Relaxed structures: Zn3Se2Te

In Zn3Se2Te, every Zn atom was replaced by Mg or Cd. Each began in the structure of Zn3Se2Te, and the atoms and the lattice relaxed within its symmetry.

Zn3Se2Te (Imm2), relaxed in WC (SIESTA):
{"group": "Imm2", "cell": {"a": 4.098, "b": 12.278, "c": 5.752}, "sites": [["Se", "4d", 0, 0.1686, 0.7484], ["Te", "2b", 0, 0.5, 0.7528], ["Zn", "2a", 0, 0, 0.9748], ["Zn", "4d", 0, 0.3243, 0.0128]]}

Mg3Se2Te (Imm2), relaxed in PBEsol (our DFT code):
{"group": "Imm2", "cell": {"a": 4.32, "b": 12.959, "c": 6.081}, "sites": [["Mg", "2a", 0, 0, 0.972], ["Mg", "4d", 0, 0.3235, 0.0139], ["Se", "4d", 0, 0.169, 0.7483], ["Te", "2b", 0, 0.5, 0.7538]]}

Mg3Se2Te (Imm2), relaxed in WC (SIESTA):
{"group": "Imm2", "cell": {"a": 4.34, "b": 13.02, "c": 6.121}, "sites": [["Mg", "2a", 0, 0, 0.9736], ["Mg", "4d", 0, 0.3239, 0.013], ["Se", "4d", 0, 0.1688, 0.7483], ["Te", "2b", 0, 0.5, 0.7537]]}
